Triclinic CaZrPbO5 from first principles

This crystal was built from CaZrGeO5 (P-1) by replacing Ge by Pb.

Structure relaxed by r2SCAN in our DFT code. Also run on that structure: the hybrid HSE06 (VASP). Relaxed separately: PBEsol (our DFT code).

Computing times, on virtual CPUs of a shared AMD EPYC server
Method | k-points | One run
r2SCAN (our DFT code) | 6×5×4 | 2.3 min on 1 CPU
PBEsol (our DFT code) | 6×5×4 | 82 s on 1 CPU
r2SCAN+rVV10 (VASP) | 6×5×4 | not given
DD-RSH-CAM (our DFT code) | 3×3×2 | 1.8 min on 1 CPU
HSE06 (VASP) | 3×3×2 | not given
One run is the wall time to compute the 16-atom cell from scratch, at fixed geometry with those k-points, plus any analysis of its bands, orbitals and charges, which differs between methods. One run of DD-RSH-CAM (our DFT code) leaves out the run for its permittivity.

The cell's proportions changed by 23% as it relaxed. Spin-orbit coupling is left out of the properties listed below, though the crystal holds Pb.

The crystal is triclinic (P-1). Its primitive cell in fractional coordinates:
a, b, c = 5.524, 6.347, 7.617 Å; α, β, γ = 108.32°, 92.3°, 114.28°
O 0.0118 0.6647 0.8623
O 0.9882 0.3353 0.1377
O 0.182 0.0102 0.2582
O 0.818 0.9898 0.7418
O 0.3152 0.356 0.6399
O 0.6848 0.644 0.3601
O 0.261 0.8571 0.5602
O 0.739 0.1429 0.4398
O 0.4059 0.1843 0.9786
O 0.5941 0.8157 0.0214
Ca 0.3433 0.7103 0.2428
Ca 0.6567 0.2897 0.7572
Pb 0.3679 0.7193 0.7517
Pb 0.6321 0.2807 0.2483
Zr 0 0 0
Zr 0 0 0.5

Property | r2SCAN | HSE06 | PBEsol
Band gap (eV) | 1.99 | 3.01 | 1.52
Formation energy (eV/atom) | −2.552 | n/a | −2.385
Volume per atom (Å³) | 14.16 | n/a | 14.05
Mean static permittivity | 31.0 | n/a | 34.7
Bulk modulus (GPa) | n/a | n/a | 129

In r2SCAN the gap is indirect; the valence edge is mainly O p; the conduction edge is mainly O p and Pb s. The hybrid DD-RSH-CAM in our DFT code disagrees on the band gap, giving 4.08 eV.

At 0 K, r2SCAN finds no imaginary vibration at the zone centre.